Tetragonal Au2AlBSe4 from first principles

This crystal was derived from Ag2AlBSe4 (I-4) by replacing Ag by Au.

Structure relaxed by HSE06 in the program VASP. Also run on that structure: WC+SOC (GPAW). Relaxed separately: r2SCAN (VASP) and the machine-learned potential SevenNet-l3i5.

Computing times, on virtual CPUs of a shared Intel Xeon server
Method | k-points | One run
HSE06 (VASP) | 3×3×3 | not given
r2SCAN (VASP) | 6×6×6 | not given
WC+SOC (GPAW) | 6×6×6 | 2.2 min on 2 CPUs
r2SCAN+D3(BJ) (GPAW) | 6×6×6 | 6.7 min on 2 CPUs
r2SCAN-L (VASP) | 6×6×6 | not given
PBE0 (VASP) | 3×3×3 | not given
SevenNet-l3i5 | n/a | under 1 s on 1 CPU
One run is the wall time to compute the 8-atom cell from scratch, at fixed geometry with those k-points, plus any analysis of its bands, orbitals and charges, which differs between methods. Semilocal runs correct the energies, forces and stresses of HSE06 (VASP) and PBE0 (VASP) for a coarse k-mesh, and a single run's time leaves them out.

A machine-learned potential finds that this structure, once disturbed, distorts and gains at least 58 meV per atom. The HSE06 k-mesh is coarse, which can put its gap about 0.05 eV off.

The crystal is tetragonal, I-4 (No. 82), with a = 5.728 Å, c = 10.454 Å. Its sites are B 2c (0, 1/2, 1/4); Al 2b (0, 0, 1/2); Se 8g (0.196, 0.278, 0.3638); Au 2a (0, 0, 0), 2d (1/2, 0, 1/4). Al has 4 Se at 2.41 Å; B has 4 Se at 2.07 Å; Au has 4 Se at 2.58 to 2.64 Å.

At 0 K, SevenNet-l3i5 finds a vibration that is very soft or unstable.

Property | Method and value
Band gap (eV) | HSE06 gives 1.32, r2SCAN gives 0.69, WC+SOC gives 0.16
Formation energy (eV/atom) | HSE06 gives −0.298, r2SCAN gives −0.265, SevenNet-l3i5 gives −0.191
Volume per atom (Å³) | HSE06 gives 21.43, r2SCAN gives 21.49, SevenNet-l3i5 gives 22.40
Harmonic-mean electron mass (m_e) | HSE06 gives 0.117, r2SCAN gives 0.094

In HSE06 the conduction edge is mainly Se s and Au s. PBE0 typically makes a semiconductor's gap 0.5 eV too wide. The hybrid PBE0 in the program VASP disagrees on the band gap, giving 1.97 eV. Local-orbital vdW-DF2 in the program SIESTA disagrees on the volume per atom, giving 24.57 Å³.